Relaxed structures: Rh4CoAl5

In Rh4CoAl5, every Rh atom was replaced by Ni or Pt. Each began in the structure of Rh4CoAl5, and the atoms and the lattice relaxed within its symmetry.

Rh4CoAl5 (P4/mmm), spin-polarized, relaxed in r2SCAN:
{"group": "P4/mmm", "cell": {"a": 2.959, "c": 14.689}, "sites": [["Al", "1d", 0.5, 0.5, 0.5], ["Al", "2h", 0.5, 0.5, 0.0915], ["Al", "2h", 0.5, 0.5, 0.2957], ["Co", "1a", 0, 0, 0], ["Rh", "2g", 0, 0, 0.1951], ["Rh", "2g", 0, 0, 0.3984]]}

Rh4CoAl5 (P4/mmm), spin-polarized, relaxed in r2SCAN+rVV10:
{"group": "P4/mmm", "cell": {"a": 2.952, "c": 14.659}, "sites": [["Al", "1d", 0.5, 0.5, 0.5], ["Al", "2h", 0.5, 0.5, 0.0915], ["Al", "2h", 0.5, 0.5, 0.2957], ["Co", "1a", 0, 0, 0], ["Rh", "2g", 0, 0, 0.1951], ["Rh", "2g", 0, 0, 0.3984]]}

Rh4CoAl5 (P4/mmm), spin-polarized, relaxed in HSE06:
{"group": "P4/mmm", "cell": {"a": 2.941, "c": 14.886}, "sites": [["Al", "1d", 0.5, 0.5, 0.5], ["Al", "2h", 0.5, 0.5, 0.0934], ["Al", "2h", 0.5, 0.5, 0.2973], ["Co", "1a", 0, 0, 0], ["Rh", "2g", 0, 0, 0.1984], ["Rh", "2g", 0, 0, 0.3998]]}

Ni4CoAl5 (P4/mmm), relaxed in r2SCAN+rVV10:
{"group": "P4/mmm", "cell": {"a": 2.84, "c": 14.343}, "sites": [["Al", "1d", 0.5, 0.5, 0.5], ["Al", "2h", 0.5, 0.5, 0.0987], ["Al", "2h", 0.5, 0.5, 0.2994], ["Co", "1a", 0, 0, 0], ["Ni", "2g", 0, 0, 0.1987], ["Ni", "2g", 0, 0, 0.3992]]}

Ni4CoAl5 (P4/mmm), relaxed in HSE06:
{"group": "P4/mmm", "cell": {"a": 2.836, "c": 14.449}, "sites": [["Al", "1d", 0.5, 0.5, 0.5], ["Al", "2h", 0.5, 0.5, 0.0985], ["Al", "2h", 0.5, 0.5, 0.2998], ["Co", "1a", 0, 0, 0], ["Ni", "2g", 0, 0, 0.1984], ["Ni", "2g", 0, 0, 0.3992]]}

Pt4CoAl5 (P4/mmm), spin-polarized, unstable to distortion according to a learned potential, relaxed in r2SCAN:
{"group": "P4/mmm", "cell": {"a": 3.032, "c": 15.077}, "sites": [["Al", "1d", 0.5, 0.5, 0.5], ["Al", "2h", 0.5, 0.5, 0.0881], ["Al", "2h", 0.5, 0.5, 0.2935], ["Co", "1a", 0, 0, 0], ["Pt", "2g", 0, 0, 0.1913], ["Pt", "2g", 0, 0, 0.3942]]}

Pt4CoAl5 (P4/mmm), spin-polarized, unstable to distortion according to a learned potential, relaxed in r2SCAN+rVV10:
{"group": "P4/mmm", "cell": {"a": 3.024, "c": 15.047}, "sites": [["Al", "1d", 0.5, 0.5, 0.5], ["Al", "2h", 0.5, 0.5, 0.0881], ["Al", "2h", 0.5, 0.5, 0.2935], ["Co", "1a", 0, 0, 0], ["Pt", "2g", 0, 0, 0.1913], ["Pt", "2g", 0, 0, 0.3943]]}

Pt4CoAl5 (P4/mmm), spin-polarized, unstable to distortion according to a learned potential, relaxed in HSE06:
{"group": "P4/mmm", "cell": {"a": 3.042, "c": 15.062}, "sites": [["Al", "1d", 0.5, 0.5, 0.5], ["Al", "2h", 0.5, 0.5, 0.0894], ["Al", "2h", 0.5, 0.5, 0.2949], ["Co", "1a", 0, 0, 0], ["Pt", "2g", 0, 0, 0.1927], ["Pt", "2g", 0, 0, 0.3941]]}

Pt4CoAl5 (P4/mmm), held on the lattice of Rh4CoAl5, spin-polarized, relaxed in r2SCAN:
{"group": "P4/mmm", "cell": {"a": 2.959, "c": 14.692}, "sites": [["Al", "1d", 0.5, 0.5, 0.5], ["Al", "2h", 0.5, 0.5, 0.0875], ["Al", "2h", 0.5, 0.5, 0.2932], ["Co", "1a", 0, 0, 0], ["Pt", "2g", 0, 0, 0.1907], ["Pt", "2g", 0, 0, 0.3946]]}

Pt4CoAl5 (P4/mmm), held on the lattice of Rh4CoAl5, spin-polarized, relaxed in PBEsol:
{"group": "P4/mmm", "cell": {"a": 2.95, "c": 14.679}, "sites": [["Al", "1d", 0.5, 0.5, 0.5], ["Al", "2h", 0.5, 0.5, 0.0873], ["Al", "2h", 0.5, 0.5, 0.2928], ["Co", "1a", 0, 0, 0], ["Pt", "2g", 0, 0, 0.19], ["Pt", "2g", 0, 0, 0.3944]]}

Pt4CoAl5 (P4/mmm), held on the lattice of Rh4CoAl5, spin-polarized, relaxed in r2SCAN+rVV10:
{"group": "P4/mmm", "cell": {"a": 2.952, "c": 14.659}, "sites": [["Al", "1d", 0.5, 0.5, 0.5], ["Al", "2h", 0.5, 0.5, 0.0875], ["Al", "2h", 0.5, 0.5, 0.2933], ["Co", "1a", 0, 0, 0], ["Pt", "2g", 0, 0, 0.1908], ["Pt", "2g", 0, 0, 0.3946]]}

Pt4CoAl5 (P4/mmm), held on the lattice of Rh4CoAl5, spin-polarized, relaxed in HSE06:
{"group": "P4/mmm", "cell": {"a": 2.941, "c": 14.888}, "sites": [["Al", "1d", 0.5, 0.5, 0.5], ["Al", "2h", 0.5, 0.5, 0.0874], ["Al", "2h", 0.5, 0.5, 0.2935], ["Co", "1a", 0, 0, 0], ["Pt", "2g", 0, 0, 0.1914], ["Pt", "2g", 0, 0, 0.3938]]}
